Relaxed structures: ZrTiNb2N4

A uniaxial stress strained ZrTiNb2N4 along [100]. Positive strain is tensile. Indices refer to the conventional cell of the ordered crystal (C2/m). The atoms and the rest of the lattice relaxed, so that the only stress is the imposed one.

ZrTiNb2N4 (C2/m), -1% uniaxial strain along [100], relaxed in PBE (Quantum ESPRESSO):
{"group": "C2/m", "cell": {"a": 10.294, "b": 3.139, "c": 5.432, "beta": 99.16}, "sites": [["N", "4i", 0.1149, 0.5, 0.8753], ["N", "4i", 0.1299, 0, 0.3696], ["Nb", "4i", 0.2487, 0.5, 0.2231], ["Ti", "2a", 0, 0, 0], ["Zr", "2d", 0, 0.5, 0.5]]}

ZrTiNb2N4 (C2/m), +1% uniaxial strain along [100], relaxed in PBE (Quantum ESPRESSO):
{"group": "C2/m", "cell": {"a": 10.502, "b": 3.116, "c": 5.407, "beta": 99.27}, "sites": [["N", "4i", 0.115, 0.5, 0.8758], ["N", "4i", 0.1296, 0, 0.3693], ["Nb", "4i", 0.2488, 0.5, 0.2236], ["Ti", "2a", 0, 0, 0], ["Zr", "2d", 0, 0.5, 0.5]]}

ZrTiNb2N4 (C2/m), +2% uniaxial strain along [100], relaxed in PBE (Quantum ESPRESSO):
{"group": "C2/m", "cell": {"a": 10.606, "b": 3.104, "c": 5.395, "beta": 99.34}, "sites": [["N", "4i", 0.1151, 0.5, 0.8761], ["N", "4i", 0.1294, 0, 0.3692], ["Nb", "4i", 0.2489, 0.5, 0.224], ["Ti", "2a", 0, 0, 0], ["Zr", "2d", 0, 0.5, 0.5]]}

ZrTiNb2N4 (C2/m), +2% uniaxial strain along [100], other dimensions held, relaxed in PBE (Quantum ESPRESSO):
{"group": "C2/m", "cell": {"a": 10.606, "b": 3.127, "c": 5.422, "beta": 99.38}, "sites": [["N", "4i", 0.1151, 0.5, 0.8757], ["N", "4i", 0.1294, 0, 0.3689], ["Nb", "4i", 0.2487, 0.5, 0.2233], ["Ti", "2a", 0, 0, 0], ["Zr", "2d", 0, 0.5, 0.5]]}
